Monoclinic Au3Ag2In2 from first principles

The starting structure is a calculated one from the Alexandria database (agm003305376).

Method
VASP relaxed the cell in PBEsol, with PBE PAW potentials (Ag, In_d, Au), a 450 eV cutoff, Gaussian smearing of 0.1 eV. A copy was also relaxed with the machine-learned potential MACE-MPA-0.

Computing times, on virtual CPUs of a shared Intel Xeon server
Method | k-points | One run
PBEsol (VASP) | 13×13×6 | 4.5 min on 4 CPUs
r2SCAN (VASP) | 13×13×6 | 4.5 min on 16 CPUs
MS-PBEl (VASP) | 13×13×6 | 3.5 min on 16 CPUs
MACE-MPA-0 | n/a | under 1 s on 1 CPU
One run is the wall time to compute the 7-atom cell from scratch, at fixed geometry with those k-points, plus any analysis of its bands, orbitals and charges, which differs between methods.

The density of states is a broadened average over interpolated bands, and can be 20% or more from the value at the Fermi level itself.

Structure
The crystal is monoclinic (C2/m). Its primitive cell in fractional coordinates:
a, b, c = 6.72, 6.72, 7.16 Å; α, β, γ = 114.56°, 114.56°, 26.56°
Ag 0.382 0.382 0.2022
Ag 0.618 0.618 0.7978
In 0.3001 0.3001 0.7596
In 0.6998 0.6998 0.2404
Au 0 0 0
Au 0.0872 0.0872 0.4348
Au 0.9128 0.9128 0.5652

Stability
At 0 K, MACE-MPA-0 finds a vibration that is very soft or unstable.

Properties
Property | PBEsol | MACE-MPA-0
Formation energy (eV/atom) | −0.093 | −0.098
Volume per atom (Å³) | 18.67 | 20.23
Bulk modulus (GPa) | n/a | 64
Density of states at E_F (states/eV per atom) | 0.27 | n/a

It has no band gap in PBEsol.